Relaxed structures from a DFT study of Si on O's site in In2O3 (Ia-3)

They can include metastable forms and reference structures, such as a clean host or a free molecule. Learned potentials proposed many of the starting structures, and made any amorphous part.

A periodic cell (In32O47Si, charge +5, atomic moments summing to 0.7 μB), relaxed in r2SCAN:
80
Lattice="0 0 -10.1568 0 10.1568 0 10.1568 0 0" pbc="T T T"
In 5.078 5.093 -10.15
In 5.115 0.002 -10.074
In 0.008 5.162 -10.077
In 7.644 7.287 -10.075
O 3.688 1.404 -9.273
O 6.524 3.754 -9.203
O 1.464 6.473 -9.163
O 8.789 8.842 -9.084
O 9.216 1.451 -8.942
O 1.376 9.256 -8.896
O 0.979 3.671 -8.843
O 6.099 6.47 -8.836
O 6.447 0.981 -8.702
O 3.757 4.126 -8.72
O 8.863 6.11 -8.656
O 4.146 8.737 -8.684
In 5.111 2.567 -8.018
In 0.097 7.651 -7.944
In 2.923 0.076 -7.834
In 2.227 5.092 -7.655
In 7.311 5.076 -7.663
In 8.021 0.053 -7.635
In 10.115 2.596 -7.347
In 5.243 7.581 -7.342
O 1.364 1.028 -6.648
O 3.798 6.187 -6.565
O 4.19 1.27 -6.487
O 5.949 3.707 -6.452
O 8.818 4.133 -6.499
O 0.934 6.39 -6.428
O 6.546 9.134 -6.433
O 9.863 9.033 -6.253
O 8.662 1.409 -6.119
O 1.469 3.693 -6.062
O 6.558 6.397 -6.043
O 2.459 9.019 -5.876
Si 1.033 9.83 -5.752
In 2.758 2.291 -5.234
In 7.508 3.03 -5.211
In 5.269 0.116 -5.064
In 0.022 4.99 -5.063
In 5.089 5.138 -5.081
In 2.525 7.074 -5.141
In 7.534 7.845 -4.923
O 0.976 0.265 -4.204
In 9.108 0.88 -4.11
O 6.748 1.315 -4.062
O 3.7 3.796 -4.114
O 8.726 6.255 -4.052
O 9.437 3.115 -3.901
O 4.087 6.54 -3.766
O 3.761 1.056 -3.723
O 6.48 4.108 -3.667
O 5.921 8.754 -3.711
O 1.31 6.177 -3.644
O 8.66 9.028 -3.562
In 5.129 2.604 -2.831
In 10.053 7.554 -2.802
In 2.363 0.074 -2.471
In 2.898 5.13 -2.53
In 7.868 5.113 -2.437
In 7.104 10.025 -2.345
In 5.033 7.594 -2.152
In 0.038 2.747 -1.991
O 8.896 0.958 -1.707
O 1.042 8.782 -1.55
O 4.115 3.695 -1.355
O 1.355 4.262 -1.383
O 6.378 6.089 -1.406
O 3.79 9.217 -1.352
O 6.055 1.428 -1.311
O 9.149 6.524 -1.258
O 1.455 1.433 -1.127
O 8.699 3.802 -0.961
O 3.645 6.433 -0.962
O 6.462 8.767 -0.831
In 10.156 0.001 -0.111
In 7.603 2.227 -0.007
In 2.57 2.961 -0.016
In 2.554 7.956 -0.023

A periodic cell (In32O47Si, charge +6), relaxed in HSE06:
80
Lattice="0 0 -10.1568 0 10.1568 0 10.1568 0 0" pbc="T T T"
In 0.001 0.02 -10.07
O 3.689 1.344 -9.333
O 6.508 3.754 -9.204
O 1.413 6.49 -9.174
O 8.743 8.823 -9.197
O 0.965 3.712 -8.871
O 4.105 8.685 -8.881
O 6.394 0.975 -8.756
O 9.176 1.477 -8.759
O 3.723 4.105 -8.79
O 8.79 5.973 -8.78
O 6.041 6.519 -8.84
In 10.035 7.527 -8.1
O 1.172 9.461 -8.137
In 5.064 2.569 -8.046
In 3.096 0.013 -7.824
In 2.261 5.126 -7.699
In 7.217 5.117 -7.654
In 7.893 10.129 -7.664
In 9.99 2.788 -7.377
In 5.082 7.593 -7.319
O 3.945 1.444 -6.527
O 5.976 3.691 -6.491
O 3.764 6.062 -6.515
O 9.115 8.665 -6.475
O 6.29 9.206 -6.535
O 1.014 6.765 -6.386
O 8.76 4.206 -6.345
O 8.594 1.396 -6.099
O 1.363 3.757 -6.148
O 6.527 6.445 -6.069
O 3.357 8.906 -6.02
In 0.949 9.121 -5.928
O 0.87 0.974 -5.32
In 2.622 2.353 -5.166
In 7.399 2.93 -5.152
In 0.029 5.287 -5.218
In 5.16 5.112 -5.09
In 7.593 8.007 -5.139
In 4.972 10.156 -5.086
In 2.736 7.107 -4.96
Si 9.479 1.058 -4.742
O 6.318 1.389 -4.183
O 3.734 3.774 -4.149
O 8.818 6.533 -4.051
O 9.371 2.468 -3.916
O 1.504 8.64 -3.939
O 8.962 9.901 -3.948
O 6.163 8.793 -3.77
O 3.511 1.028 -3.711
O 6.566 4.158 -3.671
O 1.382 5.906 -3.697
O 4.238 6.458 -3.701
In 5.051 2.549 -2.884
In 0.182 7.49 -2.76
In 7.283 0.105 -2.574
In 2.929 5.014 -2.526
In 7.885 5.249 -2.489
In 2.284 10.036 -2.465
In 5.165 7.64 -2.222
In 10.075 2.525 -1.968
O 6.066 1.456 -1.4
O 4.112 3.639 -1.366
O 1.311 4.08 -1.448
O 6.404 6.113 -1.387
O 3.823 9.13 -1.446
O 8.792 0.944 -1.289
O 9.198 6.55 -1.321
O 1.039 8.716 -1.165
O 1.416 1.301 -1.115
O 8.669 3.806 -1.102
O 3.676 6.361 -1.028
O 6.57 8.863 -1.038
In 5.155 0.005 -0.088
In 2.549 2.89 -0.059
In 7.567 2.223 -0.011
In 5.087 5.074 -0.023
In 10.155 5.094 -0.049
In 7.576 7.324 0.001
In 2.657 7.842 -0.048

A periodic cell (In32O47Si, charge +5, net moment 1 μB), relaxed in HSE06:
80
Lattice="0 0 -10.1568 0 10.1568 0 10.1568 0 0" pbc="T T T"
In 0.008 0.021 -10.067
O 3.693 1.348 -9.335
O 6.506 3.755 -9.207
O 1.414 6.487 -9.177
O 8.741 8.82 -9.198
O 0.964 3.708 -8.874
O 4.108 8.691 -8.883
O 6.394 0.977 -8.756
O 9.171 1.475 -8.759
O 3.723 4.109 -8.787
O 8.787 5.969 -8.783
O 6.039 6.521 -8.838
O 1.171 9.456 -8.152
In 10.035 7.522 -8.101
In 5.062 2.569 -8.045
In 3.091 0.018 -7.824
In 2.256 5.126 -7.693
In 7.218 5.114 -7.653
In 7.893 10.125 -7.665
In 9.996 2.78 -7.375
In 5.078 7.597 -7.315
O 3.951 1.447 -6.525
O 5.972 3.691 -6.49
O 3.765 6.061 -6.513
O 9.112 8.659 -6.478
O 6.296 9.205 -6.533
O 8.755 4.197 -6.353
O 1.013 6.755 -6.39
O 8.589 1.386 -6.096
O 1.364 3.757 -6.145
O 6.527 6.443 -6.07
O 3.376 8.901 -6.027
In 0.947 9.123 -5.934
O 0.866 0.976 -5.315
In 2.622 2.354 -5.164
In 7.4 2.931 -5.152
In 0.027 5.282 -5.213
In 5.157 5.113 -5.089
In 7.594 8.003 -5.136
In 4.975 10.154 -5.085
In 2.736 7.113 -4.96
Si 9.474 1.054 -4.74
O 6.324 1.388 -4.179
O 3.734 3.777 -4.144
O 8.813 6.532 -4.05
O 9.356 2.466 -3.918
O 1.506 8.646 -3.944
O 8.961 9.896 -3.945
O 6.164 8.791 -3.766
O 3.521 1.031 -3.711
O 6.558 4.155 -3.668
O 1.384 5.914 -3.691
O 4.24 6.46 -3.7
In 5.051 2.55 -2.883
In 0.179 7.496 -2.762
In 7.285 0.104 -2.572
In 2.928 5.02 -2.524
In 7.888 5.245 -2.493
In 2.28 10.042 -2.471
In 5.164 7.642 -2.221
In 10.081 2.525 -1.977
O 1.312 4.083 -1.45
O 6.068 1.457 -1.398
O 4.113 3.642 -1.363
O 6.404 6.11 -1.388
O 3.823 9.136 -1.449
O 8.795 0.943 -1.291
O 9.196 6.55 -1.318
O 1.038 8.718 -1.171
O 1.42 1.306 -1.112
O 8.67 3.801 -1.104
O 3.678 6.368 -1.024
O 6.57 8.863 -1.035
In 5.154 0.006 -0.087
In 2.547 2.891 -0.057
In -0.001 5.093 -0.051
In 7.572 2.222 -0.009
In 5.085 5.077 -0.02
In 7.577 7.322 0.001
In 2.652 7.85 -0.046

A periodic cell (In32O47Si, charge +4), relaxed in HSE06:
80
Lattice="0 0 -10.1568 0 10.1568 0 10.1568 0 0" pbc="T T T"
In 5.074 5.127 -10.15
In 7.616 2.226 -10.143
In 10.125 5.116 -10.133
In 7.608 7.289 -10.137
In 2.522 7.934 -10.114
In 10.071 10.144 -10.141
In 5.126 10.155 -10.125
O 3.674 1.406 -9.276
O 6.508 3.776 -9.195
O 1.379 6.476 -9.145
O 8.713 8.821 -9.135
O 9.185 1.442 -8.796
O 0.948 3.696 -8.819
O 6.044 6.518 -8.835
O 6.421 0.996 -8.726
O 3.721 4.137 -8.727
O 8.808 6.086 -8.696
O 4.089 8.749 -8.747
O 1.306 9.252 -8.728
In 5.118 2.601 -8.029
In 2.888 0.096 -7.859
In 10.113 7.658 -7.881
In 2.175 5.128 -7.681
In 7.953 0.006 -7.629
In 7.25 5.121 -7.64
In 9.961 2.728 -7.36
In 5.111 7.582 -7.322
O 6.374 9.157 -6.55
O 4.131 1.388 -6.512
O 8.752 4.203 -6.474
O 3.75 6.077 -6.52
O 5.996 3.68 -6.409
O 0.948 6.459 -6.393
O 9.159 8.842 -6.313
O 1.562 0.633 -6.054
O 8.669 1.456 -6.104
O 1.355 3.675 -6.118
O 6.496 6.451 -6.057
O 3.445 8.892 -5.905
In 2.766 2.472 -5.305
In 5.303 0.1 -5.168
In 7.58 2.976 -5.078
In 5.142 5.134 -5.062
In 10.1 5.087 -5.05
In 2.525 6.994 -5.056
In 7.611 7.931 -5.052
Si 2.435 9.829 -5.05
In 9.787 0.234 -4.822
O 6.433 1.437 -4.053
O 8.725 6.413 -4.072
O 1.522 8.849 -4.146
O 3.296 0.645 -4.026
O 3.75 3.696 -4.033
O 9.214 3.623 -3.753
O 6.004 8.8 -3.761
O 6.478 4.2 -3.654
O 4.098 6.46 -3.717
O 1.302 6.059 -3.602
O 8.752 9.108 -3.529
In 10.092 7.572 -2.805
In 5.251 2.75 -2.749
In 2.857 5.103 -2.459
In 7.973 5.113 -2.482
In 7.221 10.152 -2.465
In 2.17 0.015 -2.238
In 10.09 2.558 -2.172
In 5.077 7.626 -2.195
O 8.776 0.971 -1.394
O 1.314 4.126 -1.409
O 6.402 6.075 -1.423
O 3.752 9.219 -1.363
O 6.026 1.446 -1.329
O 4.097 3.71 -1.313
O 9.159 6.51 -1.285
O 0.947 8.711 -1.33
O 1.351 1.401 -0.952
O 8.722 3.751 -0.965
O 3.644 6.462 -0.958
O 6.475 8.815 -0.951
In 2.513 2.957 -0.001

A periodic cell (In32O47Si, charge +3, net moment 1 μB), relaxed in HSE06:
80
Lattice="0 0 -10.1568 0 10.1568 0 10.1568 0 0" pbc="T T T"
In 5.073 5.128 -10.151
In 5.124 -0.001 -10.124
In 7.62 2.223 -10.141
In 10.124 5.107 -10.143
In 7.612 7.29 -10.135
In 2.52 7.934 -10.115
In 10.076 10.146 -10.133
O 3.674 1.405 -9.272
O 6.511 3.776 -9.198
O 1.373 6.476 -9.149
O 8.716 8.823 -9.133
O 9.189 1.443 -8.792
O 0.946 3.7 -8.821
O 6.046 6.518 -8.836
O 6.43 0.995 -8.726
O 3.72 4.137 -8.731
O 8.81 6.085 -8.704
O 4.091 8.748 -8.749
O 1.309 9.248 -8.729
In 5.121 2.6 -8.03
In 2.893 0.091 -7.853
In 10.108 7.666 -7.869
In 2.176 5.129 -7.684
In 7.966 0.01 -7.61
In 7.252 5.125 -7.642
In 9.964 2.727 -7.356
In 5.116 7.585 -7.321
O 6.376 9.16 -6.552
O 4.151 1.384 -6.513
O 8.755 4.207 -6.478
O 3.751 6.083 -6.525
O 5.999 3.688 -6.414
O 0.948 6.456 -6.395
O 9.174 8.866 -6.298
O 1.579 0.62 -6.067
O 8.666 1.466 -6.1
O 1.346 3.671 -6.113
O 6.503 6.454 -6.056
O 3.442 8.888 -5.909
In 2.777 2.47 -5.328
In 5.306 0.099 -5.165
In 7.571 2.982 -5.083
In 5.138 5.137 -5.068
In 2.526 6.993 -5.056
In 7.628 7.948 -5.063
Si 2.426 9.817 -5.055
In 10.099 5.093 -5.05
In 9.791 0.343 -4.711
O 8.723 6.418 -4.075
O 1.548 8.825 -4.139
O 3.281 0.639 -4.035
O 6.439 1.436 -4.049
O 3.744 3.689 -4.034
O 9.188 3.652 -3.754
O 5.999 8.798 -3.759
O 6.466 4.201 -3.653
O 4.096 6.453 -3.716
O 1.297 6.058 -3.601
O 8.738 9.097 -3.521
In 5.242 2.743 -2.752
In 10.088 7.575 -2.813
In 2.852 5.095 -2.463
In 7.972 5.111 -2.488
In 7.214 10.144 -2.459
In 2.163 0.016 -2.247
In 10.091 2.521 -2.218
In 5.074 7.623 -2.197
O 8.764 0.96 -1.374
O 1.307 4.105 -1.423
O 6.404 6.074 -1.423
O 3.746 9.219 -1.366
O 6.024 1.444 -1.326
O 4.096 3.711 -1.312
O 9.159 6.506 -1.29
O 0.942 8.712 -1.334
O 8.73 3.734 -0.983
O 3.639 6.462 -0.962
O 1.351 1.39 -0.943
O 6.47 8.81 -0.946
In 2.509 2.95 -0.004

A periodic cell (In32O47Si, charge -2), relaxed in HSE06:
80
Lattice="0 0 -10.1568 0 10.1568 0 10.1568 0 0" pbc="T T T"
In 7.58 2.164 -10.125
In 2.534 2.909 -10.1
In 10.144 5.135 -10.121
In 10.154 10.124 -10.122
O 3.713 1.359 -9.188
O 6.488 3.739 -9.184
O 1.429 6.425 -9.176
O 8.71 8.796 -9.173
O 9.146 1.424 -8.832
O 0.929 3.701 -8.816
O 6.045 6.494 -8.822
O 4.115 8.726 -8.849
O 6.386 0.948 -8.743
O 3.747 4.125 -8.731
O 8.795 6.076 -8.727
O 1.346 9.103 -8.742
In 5.102 2.548 -7.971
In 0.001 7.611 -7.953
In 2.895 10.145 -7.672
In 7.929 0.002 -7.649
In 2.191 5.107 -7.643
In 7.285 5.069 -7.615
In 0.009 2.518 -7.307
In 5.075 7.625 -7.29
O 1.326 0.947 -6.763
O 4.167 1.424 -6.454
O 8.841 4.112 -6.536
O 3.759 6.057 -6.524
O 6.417 9.161 -6.512
O 6.071 3.665 -6.426
O 0.964 6.506 -6.429
O 9.137 8.697 -6.448
O 8.63 1.352 -6.189
O 1.478 3.801 -6.166
O 6.51 6.418 -6.07
O 3.672 8.818 -6.086
In 2.69 2.281 -5.199
In 10.115 10.052 -5.187
In 7.673 2.874 -5.076
In 0.031 5.03 -5.08
In 5.119 5.101 -5.077
In 2.558 7.235 -5.104
In 7.605 7.939 -5.062
In 5.124 10.149 -5.083
O 1.394 8.645 -4.179
O 6.611 1.33 -4.106
O 3.755 3.789 -4.138
O 8.754 6.429 -4.143
Si 0.864 1.628 -3.793
O 9.08 3.784 -3.747
O 1.356 5.958 -3.659
O 4.113 6.505 -3.742
O 6.043 8.703 -3.741
O 3.964 0.93 -3.639
O 6.403 4.118 -3.644
O 8.757 9.086 -3.631
In 5.117 2.533 -2.898
In 0.019 7.593 -2.907
In 2.883 5.027 -2.554
In 7.945 5.12 -2.571
In 2.221 10.151 -2.543
In 7.303 10.153 -2.546
In 5.061 7.62 -2.207
In 10.084 2.629 -1.893
O 6.412 6.056 -1.426
O 3.717 9.167 -1.424
O 8.731 0.909 -1.296
O 6.042 1.426 -1.337
O 4.112 3.65 -1.345
O 1.372 4.216 -1.291
O 9.158 6.505 -1.346
O 0.958 8.665 -1.316
O 3.665 6.413 -0.981
O 6.473 8.808 -0.977
O 8.67 3.784 -0.883
O 1.378 1.365 -0.662
In 5.06 0.009 -0.037
In 5.074 5.076 -0.017
In 7.601 7.283 -0.011
In 2.525 7.942 -0.023

A periodic cell (In32O47Si, charge +6), relaxed in DD-RSH-CAM:
80
Lattice="0 0 -10.1568 0 10.1568 0 10.1568 0 0" pbc="T T T"
In 7.582 7.327 -10.155
In 10.149 0.019 -10.074
O 3.693 1.34 -9.326
O 6.5 3.747 -9.205
O 1.419 6.494 -9.167
O 8.753 8.824 -9.195
O 0.966 3.724 -8.87
O 4.098 8.682 -8.879
O 6.398 0.976 -8.763
O 3.724 4.1 -8.802
O 8.793 5.989 -8.781
O 6.047 6.509 -8.842
O 9.172 1.474 -8.75
In 10.046 7.535 -8.093
O 1.168 9.46 -8.099
In 5.062 2.568 -8.046
In 3.098 0.002 -7.817
In 2.268 5.12 -7.705
In 7.222 5.118 -7.66
In 7.897 10.136 -7.66
In 9.984 2.803 -7.386
In 5.09 7.589 -7.327
O 3.939 1.443 -6.529
O 5.982 3.701 -6.498
O 3.763 6.066 -6.52
O 9.108 8.667 -6.475
O 6.292 9.204 -6.535
O 1.015 6.775 -6.38
O 8.764 4.21 -6.349
O 1.363 3.754 -6.154
O 8.601 1.418 -6.089
O 6.519 6.448 -6.078
O 3.36 8.91 -6.014
In 0.931 9.13 -5.907
O 0.851 0.972 -5.288
In 2.621 2.349 -5.167
In 7.393 2.937 -5.155
In 0.035 5.299 -5.229
In 4.972 0.001 -5.087
In 5.156 5.113 -5.095
In 7.589 8.005 -5.146
In 2.738 7.114 -4.97
Si 9.467 1.078 -4.737
O 6.3 1.401 -4.187
O 3.742 3.765 -4.149
O 8.829 6.533 -4.049
O 8.926 9.939 -3.962
O 9.354 2.461 -3.9
O 1.496 8.627 -3.936
O 6.169 8.794 -3.771
O 3.499 1.022 -3.714
O 6.571 4.169 -3.683
O 1.396 5.901 -3.705
O 4.235 6.456 -3.709
In 5.047 2.543 -2.888
In 0.203 7.461 -2.754
In 7.279 0.108 -2.578
In 2.933 5.011 -2.531
In 7.885 5.246 -2.485
In 2.285 10.023 -2.461
In 5.17 7.636 -2.228
In 10.07 2.523 -1.956
O 6.064 1.446 -1.407
O 4.111 3.64 -1.377
O 1.318 4.073 -1.437
O 6.413 6.12 -1.384
O 3.826 9.119 -1.444
O 8.783 0.951 -1.276
O 9.203 6.535 -1.324
O 1.05 8.711 -1.162
O 1.408 1.295 -1.117
O 8.674 3.805 -1.1
O 3.689 6.354 -1.035
O 6.565 8.858 -1.038
In 5.154 0.002 -0.089
In 2.555 2.887 -0.063
In 2.667 7.83 -0.058
In 7.562 2.217 -0.009
In 0 5.095 -0.044
In 5.093 5.069 -0.03

A periodic cell (In32O47Si, charge +5, net moment 1 μB), relaxed in DD-RSH-CAM:
80
Lattice="0 0 -10.1568 0 10.1568 0 10.1568 0 0" pbc="T T T"
In -0.001 0.02 -10.069
O 3.696 1.343 -9.328
O 6.499 3.748 -9.207
O 1.42 6.491 -9.17
O 8.749 8.821 -9.195
O 0.965 3.72 -8.875
O 4.101 8.688 -8.881
O 6.397 0.978 -8.763
O 9.166 1.472 -8.75
O 3.724 4.104 -8.799
O 8.791 5.986 -8.783
O 6.045 6.512 -8.84
In 10.045 7.531 -8.094
O 1.167 9.456 -8.113
In 5.061 2.569 -8.045
In 3.093 0.007 -7.817
In 2.263 5.12 -7.699
In 7.222 5.116 -7.659
In 7.897 10.133 -7.661
In 9.99 2.796 -7.386
In 5.087 7.594 -7.323
O 3.944 1.445 -6.528
O 5.979 3.7 -6.497
O 3.764 6.065 -6.517
O 9.105 8.661 -6.477
O 6.298 9.204 -6.533
O 8.759 4.203 -6.355
O 1.014 6.765 -6.384
O 1.364 3.754 -6.153
O 8.595 1.408 -6.088
O 6.519 6.446 -6.078
O 3.38 8.904 -6.023
In 0.927 9.131 -5.912
O 0.846 0.971 -5.285
In 2.62 2.349 -5.165
In 7.394 2.938 -5.154
In 0.034 5.292 -5.223
In 4.977 0 -5.087
In 5.153 5.113 -5.094
In 7.59 8.001 -5.143
In 2.738 7.118 -4.97
Si 9.462 1.073 -4.736
O 6.306 1.4 -4.183
O 3.742 3.767 -4.146
O 8.826 6.532 -4.048
O 8.926 9.934 -3.958
O 9.338 2.457 -3.902
O 1.5 8.633 -3.942
O 6.17 8.794 -3.768
O 3.51 1.024 -3.716
O 6.564 4.167 -3.68
O 1.399 5.909 -3.7
O 4.237 6.458 -3.707
In 5.047 2.544 -2.888
In 0.202 7.467 -2.754
In 7.282 0.108 -2.575
In 2.932 5.014 -2.53
In 7.888 5.244 -2.488
In 2.282 10.03 -2.466
In 5.169 7.638 -2.227
In 10.076 2.523 -1.966
O 6.065 1.448 -1.405
O 4.111 3.642 -1.374
O 1.319 4.078 -1.439
O 6.413 6.118 -1.386
O 3.826 9.124 -1.448
O 8.787 0.95 -1.277
O 9.201 6.538 -1.321
O 1.049 8.713 -1.167
O 1.411 1.3 -1.114
O 8.675 3.801 -1.102
O 3.691 6.359 -1.031
O 6.564 8.859 -1.035
In 5.153 0.004 -0.089
In 2.553 2.888 -0.061
In 2.663 7.837 -0.057
In 7.566 2.217 -0.008
In 0 5.096 -0.046
In 5.092 5.071 -0.028
In 7.582 7.325 0.001

A periodic cell (In32O47Si, charge +4), relaxed in DD-RSH-CAM:
80
Lattice="0 0 -10.1568 0 10.1568 0 10.1568 0 0" pbc="T T T"
In 5.121 0.01 -10.136
In 10.079 0.002 -10.131
In 7.606 2.228 -10.138
In 5.074 5.131 -10.144
In 10.127 5.131 -10.135
In 7.606 7.295 -10.135
In 2.526 7.934 -10.111
O 3.672 1.405 -9.26
O 6.496 3.771 -9.186
O 1.38 6.482 -9.139
O 8.725 8.824 -9.141
O 9.173 1.447 -8.793
O 0.94 3.715 -8.823
O 6.051 6.512 -8.827
O 6.415 1.001 -8.738
O 3.714 4.135 -8.737
O 8.803 6.091 -8.707
O 4.098 8.753 -8.742
O 1.321 9.254 -8.739
In 5.112 2.604 -8.018
In 10.115 7.655 -7.891
In 2.907 0.081 -7.846
In 2.176 5.124 -7.682
In 7.94 0.006 -7.642
In 7.251 5.123 -7.64
In 9.955 2.742 -7.37
In 5.119 7.581 -7.321
O 4.134 1.388 -6.503
O 8.752 4.201 -6.467
O 3.747 6.084 -6.517
O 6.369 9.164 -6.539
O 6.013 3.692 -6.413
O 0.952 6.445 -6.397
O 9.128 8.828 -6.34
O 8.672 1.458 -6.115
O 1.356 3.659 -6.123
O 6.489 6.452 -6.058
O 1.587 0.598 -6.042
O 3.45 8.887 -5.889
In 2.76 2.454 -5.298
In 5.299 0.094 -5.153
In 7.582 2.972 -5.076
In 5.14 5.128 -5.07
In 2.529 6.987 -5.056
In 7.603 7.928 -5.052
In 10.103 5.088 -5.045
Si 2.442 9.806 -5.043
In 9.778 0.194 -4.881
O 1.535 8.837 -4.152
O 6.423 1.441 -4.056
O 8.732 6.423 -4.07
O 3.28 0.622 -4.032
O 3.759 3.683 -4.043
O 9.203 3.641 -3.741
O 6.481 4.201 -3.659
O 4.1 6.442 -3.714
O 6.016 8.803 -3.747
O 1.309 6.059 -3.608
O 8.752 9.113 -3.549
In 5.257 2.758 -2.753
In 10.09 7.573 -2.808
In 2.862 5.104 -2.457
In 7.968 5.125 -2.486
In 7.228 10.154 -2.461
In 5.074 7.627 -2.19
In 2.167 10.155 -2.236
In 10.077 2.583 -2.148
O 8.772 0.983 -1.376
O 1.322 4.133 -1.39
O 6.404 6.082 -1.412
O 6.033 1.45 -1.338
O 4.103 3.725 -1.319
O 9.152 6.51 -1.293
O 0.944 8.714 -1.331
O 3.741 9.217 -1.346
O 1.351 1.405 -0.97
O 8.717 3.76 -0.96
O 3.651 6.468 -0.958
O 6.468 8.819 -0.953
In 2.516 2.956 0.001

A periodic cell (In32O47Si, charge +3, net moment 1 μB), relaxed in DD-RSH-CAM:
80
Lattice="0 0 -10.1568 0 10.1568 0 10.1568 0 0" pbc="T T T"
In 5.121 0.006 -10.13
In 7.612 2.225 -10.137
In 5.073 5.13 -10.147
In 10.125 5.119 -10.142
In 7.61 7.295 -10.136
In 2.523 7.933 -10.113
In 10.081 10.154 -10.13
O 3.675 1.405 -9.261
O 6.501 3.772 -9.19
O 1.373 6.481 -9.143
O 8.726 8.825 -9.137
O 9.18 1.444 -8.79
O 0.942 3.714 -8.822
O 6.052 6.512 -8.831
O 6.425 1 -8.736
O 3.714 4.135 -8.736
O 8.804 6.088 -8.712
O 4.097 8.752 -8.745
O 1.32 9.248 -8.738
In 5.119 2.601 -8.023
In 10.107 7.662 -7.878
In 2.906 0.082 -7.848
In 2.175 5.128 -7.684
In 7.954 0.008 -7.623
In 7.253 5.125 -7.641
In 9.957 2.739 -7.365
In 5.122 7.583 -7.323
O 4.15 1.383 -6.508
O 8.753 4.206 -6.471
O 3.749 6.088 -6.52
O 6.373 9.162 -6.539
O 6.009 3.694 -6.415
O 0.951 6.448 -6.398
O 9.148 8.855 -6.319
O 1.6 0.599 -6.056
O 8.666 1.469 -6.112
O 1.348 3.659 -6.118
O 6.495 6.454 -6.057
O 3.443 8.887 -5.898
In 2.774 2.458 -5.32
In 5.305 0.097 -5.155
In 7.574 2.979 -5.081
In 5.137 5.133 -5.071
In 2.527 6.986 -5.056
In 7.62 7.941 -5.061
In 10.101 5.091 -5.048
Si 2.435 9.805 -5.05
In 9.779 0.299 -4.769
O 8.731 6.423 -4.075
O 1.556 8.822 -4.145
O 3.276 0.621 -4.04
O 6.432 1.44 -4.049
O 3.753 3.681 -4.04
O 9.183 3.664 -3.744
O 6.471 4.202 -3.659
O 4.095 6.443 -3.713
O 6.007 8.804 -3.748
O 1.303 6.061 -3.607
O 8.737 9.097 -3.536
In 5.25 2.754 -2.75
In 10.086 7.575 -2.812
In 2.856 5.095 -2.462
In 7.968 5.12 -2.491
In 7.222 10.147 -2.457
In 2.162 0.008 -2.244
In 10.082 2.545 -2.193
In 5.074 7.623 -2.192
O 8.762 0.971 -1.363
O 1.314 4.114 -1.405
O 6.407 6.078 -1.414
O 3.738 9.215 -1.354
O 6.03 1.444 -1.333
O 4.098 3.721 -1.316
O 9.154 6.504 -1.296
O 0.943 8.715 -1.337
O 1.35 1.394 -0.955
O 8.727 3.742 -0.978
O 3.646 6.466 -0.963
O 6.465 8.815 -0.949
In 2.512 2.95 -0.002

A periodic cell (In32O47Si, charge -2), relaxed in DD-RSH-CAM:
80
Lattice="0 0 -10.1568 0 10.1568 0 10.1568 0 0" pbc="T T T"
In 7.578 2.161 -10.123
In 2.534 2.909 -10.098
In 10.147 5.135 -10.118
In 10.152 10.125 -10.121
O 3.721 1.361 -9.188
O 6.481 3.734 -9.183
O 1.422 6.427 -9.173
O 8.715 8.793 -9.172
O 9.142 1.417 -8.828
O 0.932 3.707 -8.813
O 6.047 6.49 -8.818
O 4.113 8.733 -8.841
O 6.392 0.951 -8.749
O 3.741 4.123 -8.737
O 8.793 6.075 -8.733
O 1.347 9.1 -8.748
In 5.103 2.547 -7.976
In 0 7.61 -7.957
In 2.895 10.145 -7.674
In 7.928 0.003 -7.649
In 2.188 5.107 -7.643
In 7.282 5.069 -7.615
In 0.008 2.518 -7.311
In 5.074 7.625 -7.286
O 1.333 0.953 -6.771
O 4.166 1.424 -6.46
O 8.834 4.11 -6.532
O 3.754 6.06 -6.517
O 9.134 8.7 -6.454
O 6.42 9.16 -6.506
O 6.068 3.674 -6.433
O 0.966 6.504 -6.436
O 8.631 1.355 -6.197
O 1.47 3.804 -6.173
O 6.501 6.422 -6.07
O 3.679 8.814 -6.088
In 2.701 2.294 -5.208
In 10.112 10.042 -5.193
In 7.671 2.875 -5.078
In 0.025 5.035 -5.083
In 5.118 5.102 -5.076
In 2.556 7.232 -5.104
In 7.602 7.939 -5.061
In 5.126 10.15 -5.083
O 1.384 8.63 -4.18
O 6.609 1.335 -4.103
O 3.765 3.79 -4.136
O 8.755 6.437 -4.139
Si 0.872 1.623 -3.791
O 9.069 3.799 -3.754
O 3.97 0.939 -3.652
O 6.405 4.118 -3.652
O 1.359 5.955 -3.667
O 4.11 6.502 -3.737
O 6.043 8.709 -3.736
O 8.749 9.081 -3.638
In 5.12 2.534 -2.898
In 0.014 7.592 -2.907
In 2.882 5.028 -2.552
In 7.944 5.119 -2.573
In 2.235 10.137 -2.538
In 7.304 10.153 -2.546
In 5.065 7.617 -2.205
In 10.085 2.628 -1.884
O 6.418 6.055 -1.418
O 3.721 9.16 -1.413
O 8.724 0.91 -1.285
O 6.042 1.417 -1.339
O 4.111 3.66 -1.349
O 1.374 4.215 -1.281
O 9.156 6.496 -1.348
O 0.966 8.665 -1.318
O 3.673 6.418 -0.98
O 6.47 8.802 -0.977
O 8.68 3.776 -0.881
O 1.366 1.375 -0.649
In 5.065 0.006 -0.032
In 5.073 5.076 -0.016
In 7.603 7.28 -0.011
In 2.526 7.94 -0.018
